Tetragonal Ti3NbCu4 from first principles

This crystal was modelled from TiCu (P4/nmm) by replacing 25% of the Ti by Nb in an ordered pattern.

Method
The geometry is from r2SCAN (VASP, 500 eV cutoff) under symmetry constraints. Values from PBEsol (VASP), the machine-learned potential PET-MAD-S 1.6 and SG4 (VASP) follow a separate relaxation.

Computing times, on virtual CPUs of a shared AMD EPYC server
Method | k-points | One run
r2SCAN (VASP) | 8×8×8 | not given
r2SCAN (GPAW) | 8×8×8 | 8.8 min on 8 CPUs
PBEsol (VASP) | 8×8×8 | not given
SG4 (VASP) | 8×8×8 | not given
PET-MAD-S 1.6 | n/a | under 1 s on 1 CPU
One run is the wall time to compute the 8-atom cell from scratch, at fixed geometry with those k-points, plus any analysis of its bands, orbitals and charges, which differs between methods.

SG4 is a GGA for solids, built on the semiclassical atom's expansion to fourth order. The density of states is a broadened average over interpolated bands, and can be 20% or more from the value at the Fermi level itself.

Properties
Property | Method and value
Formation energy (eV/atom) | r2SCAN gives −0.092, PBEsol gives −0.086, PET-MAD-S 1.6 gives −0.104, SG4 gives −0.083
Volume per atom (Å³) | r2SCAN gives 14.37, PBEsol gives 14.06, PET-MAD-S 1.6 gives 14.37, SG4 gives 14.11
Bulk modulus (GPa) | PET-MAD-S 1.6 gives 139
Density of states within 0.4 eV of E_F (states/eV per atom) | r2SCAN gives 0.53, PBEsol gives 0.60, SG4 gives 0.59

It has no band gap in r2SCAN.

Stability
At 0 K, PET-MAD-S 1.6 finds no imaginary vibration in a supercell of 64 atoms. Its r2SCAN energy of mixing from TiCu and NbCu in the P4/nmm structure is −23 meV/atom.

Structure
The crystal is tetragonal, I4mm (No. 107), with a = 4.409 Å, c = 11.825 Å. Its sites are Nb 2a (0, 0, 0.8216); Ti 2a (0, 0, 0.3233), 4b (0, 1/2, 0.1754); Cu 2a (0, 0, 0.0553), 2a (0, 0, 0.5536), 4b (0, 1/2, 0.4477).